Relaxed structures: Pb2TeS

Films of Pb2TeS with (110) faces were cut to different thicknesses. Each has the bulk's composition, and bare surfaces. Indices refer to the conventional cell of the ordered crystal (P4/mmm). On the cubic axes of the simpler crystal in which S and Te aren't told apart, (110) is of the type {100}. The in-plane lattice was held at the bulk's, and all atoms relaxed.

The (110) surface of Pb2TeS (P4/mmm), 6.3 Å film, relaxed in PBEsol (GPAW):
8
Lattice="6.212 0 0 0 6.1804 0 0 0 16.144" pbc="T T F"
Te 3.106 0 6.274
Pb 0 0 6.729
S 0 3.09 6.779
Pb 3.106 3.09 6.849
Pb 3.106 0 9.295
S 0 0 9.365
Pb 0 3.09 9.415
Te 3.106 3.09 9.87

The (110) surface of Pb2TeS (P4/mmm), 9.4 Å film, relaxed in PBEsol (GPAW):
12
Lattice="6.212 0 0 0 6.1804 0 0 0 19.288" pbc="T T F"
Te 3.106 0 6.443
Pb 3.106 3.09 6.592
S 0 3.09 6.78
Pb 0 0 6.868
S 0 0 9.644
Pb 3.106 0 9.644
Pb 0 3.09 9.644
Te 3.106 3.09 9.644
Pb 0 0 12.42
S 0 3.09 12.508
Pb 3.106 3.09 12.696
Te 3.106 0 12.845

The (110) surface of Pb2TeS (P4/mmm), 12.6 Å film, relaxed in PBEsol (GPAW):
16
Lattice="6.212 0 0 0 6.1804 0 0 0 22.432" pbc="T T F"
Te 3.106 0 6.226
Pb 0 0 6.835
Pb 3.106 3.09 6.759
S 0 3.09 6.879
Pb 3.106 0 9.349
S 0 0 9.519
Pb 0 3.09 9.574
Te 3.106 3.09 9.791
Te 3.106 0 12.641
Pb 0 0 12.859
S 0 3.09 12.913
Pb 3.106 3.09 13.083
S 0 0 15.553
Pb 0 3.09 15.597
Pb 3.106 0 15.673
Te 3.106 3.09 16.206
